Relaxed structures: ZnSnAsSb

In ZnSnAsSb, one Zn atom in 8 was replaced by Ga or Hg. All runs used one cell of 32 atoms, in which the atoms and the lattice relaxed.

ZnSnAsSb (Cc), relaxed in r2SCAN+D3(BJ):
{"group": "Cc", "cell": {"a": 8.569, "b": 8.579, "c": 7.405, "beta": 125.21}, "sites": [["As", "4a", 0.3506, 0.1366, 0.2509], ["Sb", "4a", 0.3752, 0.3883, 0.7494], ["Sn", "4a", 0.4752, 0.115, 0], ["Zn", "4a", 0.0001, 0.1393, 0.9998]]}

Ga substituting for Zn in ZnSnAsSb (Cc), 1 in 8, relaxed in r2SCAN:
32
Lattice="-0.0007 8.6609 -0.0022 8.648 -4.3296 -6.1263 -8.6473 -4.3282 -6.0818" pbc="T T T"
As 0.214 -5.517 -10.705
Sb -0.011 -0.959 -10.697
Zn 2.146 -5.56 -9.177
Sn -1.93 -5.335 -9.157
Sn 2.358 -0.975 -9.168
Zn -2.133 -1.183 -9.15
Sb 2.188 -3.371 -7.652
As -1.963 -3.143 -7.622
Sb -2.187 0.974 -7.621
Sb 6.476 0.965 -7.634
As -6.273 1.188 -7.615
As 2.391 1.193 -7.643
Sn -4.139 -3.332 -6.07
Sn 4.57 -3.327 -6.089
Ga 0.024 -3.142 -6.102
Sn -8.431 0.997 -6.084
Sn 0.216 1.003 -6.15
Zn -4.33 1.214 -6.088
Zn 4.334 1.213 -6.107
As 0.212 -1.168 -4.582
Sb -4.348 -0.951 -4.562
Sb 4.322 -0.951 -4.579
As -4.128 3.143 -4.564
As 4.554 3.144 -4.587
Sb -0.011 3.34 -4.545
Zn 2.186 -1.225 -3.058
Sn 2.406 3.345 -3.051
Sn -1.973 -1.011 -3.042
Zn -2.198 3.138 -3.034
Sb 2.142 0.962 -1.552
As -1.943 1.182 -1.545
Zn 0.001 1.206 -0.017

Ga substituting for Zn in ZnSnAsSb (Cc), 1 in 8, relaxed in PBEsol:
32
Lattice="-0.0004 8.6234 -0.0023 8.6035 -4.3105 -6.0904 -8.6082 -4.3096 -6.0535" pbc="T T T"
As 0.216 -5.499 -10.649
Sb -0.023 -0.943 -10.642
Zn 2.129 -5.541 -9.126
Sn -1.926 -5.317 -9.107
Zn -2.127 -1.183 -9.102
Sn 2.343 -0.972 -9.119
Sb 2.177 -3.367 -7.616
As -1.955 -3.123 -7.587
Sb -2.191 0.957 -7.581
Sb 6.433 0.95 -7.59
As -6.237 1.189 -7.579
As 2.388 1.194 -7.6
Sn 4.549 -3.307 -6.053
Ga 0.023 -3.127 -6.07
Sn -8.393 0.996 -6.055
Sn 0.21 1.002 -6.12
Zn -4.316 1.214 -6.058
Zn 4.31 1.213 -6.072
Sn -4.124 -3.313 -6.039
As 0.218 -1.16 -4.554
Sb 4.293 -0.933 -4.553
As 4.542 3.124 -4.563
Sb -4.339 -0.934 -4.54
As -4.101 3.123 -4.545
Sb -0.022 3.328 -4.514
Zn 2.173 -1.224 -3.042
Sn -1.968 -1.01 -3.028
Zn -2.191 3.12 -3.018
Sn 2.395 3.325 -3.034
Sb 2.123 0.946 -1.544
As -1.924 1.183 -1.54
Zn 0 1.205 -0.016

Ga substituting for Zn in ZnSnAsSb (Cc), 1 in 8, relaxed in r2SCAN+D3(BJ):
32
Lattice="-0.0007 8.6131 -0.0022 8.6009 -4.3057 -6.0928 -8.598 -4.3043 -6.0455" pbc="T T T"
As 0.217 -5.488 -10.644
Sb -0.012 -0.951 -10.636
Zn 2.135 -5.529 -9.124
Sn -1.917 -5.306 -9.104
Zn -2.12 -1.179 -9.095
Sn 2.346 -0.969 -9.116
Sb 2.177 -3.355 -7.609
As -1.949 -3.124 -7.578
Sb -2.176 0.966 -7.577
Sb 6.438 0.957 -7.591
As -6.235 1.183 -7.57
As 2.382 1.188 -7.599
Sn 4.548 -3.308 -6.055
Ga 0.025 -3.125 -6.067
Sn 0.217 0.998 -6.114
Zn -4.305 1.209 -6.052
Zn 4.31 1.207 -6.072
Sn -4.116 -3.313 -6.035
Sn -8.382 0.992 -6.048
As 0.213 -1.163 -4.556
Sb 4.297 -0.943 -4.554
As 4.532 3.124 -4.561
Sb -4.326 -0.942 -4.535
As -4.103 3.125 -4.538
Sb -0.013 3.323 -4.518
Zn 2.174 -1.219 -3.042
Sn -1.961 -1.006 -3.025
Zn -2.185 3.12 -3.016
Sn 2.393 3.326 -3.034
Sb 2.127 0.953 -1.544
As -1.93 1.177 -1.537
Zn 0.001 1.2 -0.017

Hg substituting for Zn in ZnSnAsSb (Cc), 1 in 8, relaxed in r2SCAN:
32
Lattice="0.0016 8.6745 0.0055 8.6419 -4.3395 -6.1059 -8.6835 -4.3428 -6.1177" pbc="T T T"
Zn -0.047 -7.475 -12.215
As 0.169 -5.531 -10.705
Sb -0.033 -0.98 -10.69
Zn 2.145 -5.6 -9.212
Sn -2.008 -5.369 -9.2
Zn -2.221 -1.179 -9.206
Sn 2.36 -0.988 -9.186
As -2.08 -3.163 -7.754
Sb 2.235 -3.395 -7.744
Sb -6.52 -3.368 -7.599
Sb -2.185 0.962 -7.627
Sb 6.476 0.981 -7.623
As -6.304 1.169 -7.633
As 2.354 1.171 -7.638
Sn -4.133 -3.349 -6.118
Sn 4.514 -3.342 -6.113
Hg -0.01 -3.131 -6.126
Sn -8.469 0.992 -6.11
Sn 0.198 1.006 -6.096
Zn -4.347 1.202 -6.105
Zn 4.311 1.202 -6.106
Sb -4.322 -0.986 -4.594
Sb 4.294 -0.984 -4.591
As -4.119 3.156 -4.596
As 4.506 3.16 -4.598
As 0.219 -1.088 -4.495
Sb -0.022 3.293 -4.49
Zn 2.187 -1.191 -3.002
Sn -1.97 -0.972 -3.027
Zn -2.209 3.123 -3.015
Sn 2.381 3.324 -3.022
As -1.964 1.19 -1.499

Hg substituting for Zn in ZnSnAsSb (Cc), 1 in 8, relaxed in PBEsol:
32
Lattice="0.0017 8.6386 0.0051 8.593 -4.3211 -6.0688 -8.6417 -4.3246 -6.0908" pbc="T T T"
Zn -0.056 -7.44 -12.151
As 0.17 -5.515 -10.652
Sb -0.048 -0.963 -10.635
Zn 2.125 -5.588 -9.165
Sn -2.004 -5.351 -9.151
Zn -2.217 -1.174 -9.159
Sn 2.341 -0.986 -9.136
Sb 2.213 -3.396 -7.71
As -2.06 -3.141 -7.718
Sb -6.499 -3.367 -7.562
Sb -2.187 0.946 -7.585
Sb 6.429 0.966 -7.58
As -6.265 1.171 -7.597
As 2.348 1.173 -7.596
Sn -4.113 -3.329 -6.088
Sn 4.486 -3.325 -6.079
Hg -0.011 -3.111 -6.098
Sn -8.429 0.991 -6.082
Sn 0.192 1.007 -6.06
Zn -4.331 1.203 -6.074
Zn 4.284 1.202 -6.071
Sb -4.311 -0.968 -4.572
Sb 4.26 -0.968 -4.566
As -4.09 3.137 -4.577
As 4.488 3.139 -4.573
As 0.228 -1.093 -4.474
Sb -0.035 3.295 -4.465
Zn 2.174 -1.191 -2.982
Sn -1.961 -0.971 -3.012
Zn -2.205 3.107 -3
Sn 2.365 3.305 -3.002
As -1.943 1.194 -1.494

Hg substituting for Zn in ZnSnAsSb (Cc), 1 in 8, relaxed in r2SCAN+D3(BJ):
32
Lattice="0.0011 8.6232 0.0058 8.5919 -4.3146 -6.0729 -8.6304 -4.3169 -6.0812" pbc="T T T"
Zn -0.044 -7.431 -12.146
As 0.172 -5.5 -10.644
Sb -0.034 -0.973 -10.63
Zn 2.136 -5.572 -9.162
Zn -2.206 -1.171 -9.154
Sn -1.993 -5.339 -9.148
Sn 2.348 -0.982 -9.135
Sb 2.22 -3.379 -7.705
As -2.066 -3.144 -7.713
Sb -6.483 -3.35 -7.553
Sb -2.173 0.954 -7.582
Sb 6.436 0.972 -7.581
As -6.263 1.162 -7.587
As 2.344 1.165 -7.594
Sn -4.105 -3.33 -6.083
Sn 4.486 -3.322 -6.079
Hg -0.008 -3.108 -6.093
Sn -8.416 0.986 -6.074
Sn 0.199 1.001 -6.061
Zn -4.32 1.196 -6.068
Zn 4.288 1.196 -6.072
Sb -4.297 -0.979 -4.568
Sb 4.265 -0.976 -4.566
As -4.091 3.136 -4.568
As 4.48 3.139 -4.572
As 0.222 -1.081 -4.467
Sb -0.025 3.277 -4.463
Zn 2.177 -1.185 -2.983
Sn -1.957 -0.965 -3.009
Zn -2.196 3.104 -2.996
Sn 2.367 3.303 -3.005
As -1.952 1.185 -1.488
